Crystal record: Pb4Sn2S2Te3Se (C2)

This crystal was built from Pb2SnSSe2 (Imm2; itself made from PbSe by substitution) by replacing 75% of the Se by Te in an ordered pattern.

We optimised the atoms and lattice with plane-wave r2SCAN, keeping the symmetry. For comparison we relaxed it with the hybrid HSE06, PBEsol and the machine-learned potential PET-OMat-S.

Computing times, on virtual CPUs of a shared AMD EPYC server
Method | k-points | One run
r2SCAN | 4×4×4 | 2 min on 1 CPU
PBEsol | 4×4×4 | 78 s on 1 CPU
r2SCAN+SOC | 4×4×4 | 4 min on 8 CPUs
HSE12 | 2×2×2 | 90 s on 1 CPU
HSE06 | 2×2×2 | 82 s on 1 CPU
PET-OMat-S | n/a | under 1 s on 1 CPU
One run is the wall time to compute the 12-atom cell from scratch, at fixed geometry with those k-points, plus any analysis of its bands, orbitals and charges, which differs between methods. Semilocal runs correct the energies, forces and stresses of HSE12 and HSE06 for a coarse k-mesh, and a single run's time leaves them out.

Spin-orbit coupling is left out of the properties listed below, though the crystal holds Pb and Te. The formation energy's elemental references include the S8 molecule. The HSE06 k-mesh is coarse, which can put its gap about 0.05 eV off.

data_Pb4Sn2S2Te3Se
_symmetry_space_group_name_H-M 'C2'
_symmetry_Int_Tables_number 5
_cell_length_a 7.636
_cell_length_b 13.462
_cell_length_c 7.645
_cell_angle_alpha 90
_cell_angle_beta 109.86
_cell_angle_gamma 90
loop_
_atom_site_label
_atom_site_fract_x
_atom_site_fract_y
_atom_site_fract_z
S1 0 0.9092 0.5
S2 0 0.4152 0
Te1 0 0.2352 0.5
Te2 0 0.7306 0
Te3 0 0.583 0.5
Se1 0 0.0778 0
Sn1 0.2428 0.0748 0.7567
Pb1 0.248 0.2735 0.2501
Pb2 0.2428 0.9262 0.2415

Sn has 2 S at 3.07 to 3.13, 1 Se at 3.04 and 3 Te at 3.04 to 3.22 Å.

Band gap (eV): r2SCAN gives 0.46, HSE06 gives 0.60, PBEsol gives 0.00
Formation energy (eV/atom): r2SCAN gives −0.475, HSE06 gives −0.421, PBEsol gives −0.399, PET-OMat-S gives −0.415
Volume per atom (Å³): r2SCAN gives 30.80, HSE06 gives 30.61, PBEsol gives 29.23, PET-OMat-S gives 31.12

In r2SCAN the conduction edge is mainly Pb p and Sn p.

The polar vibrations of monochalcogenides of Ge, Sn or Pb are sensitive to the pseudopotential, the basis and, with a narrow gap or none, the k-mesh. Under one functional, two programs can differ on them by tens of cm⁻¹, and even on whether the cell is stable, so a difference between methods needn't come from the functional. At 0 K, r2SCAN finds it unstable, with imaginary vibration at the zone centre (down to 65i cm⁻¹).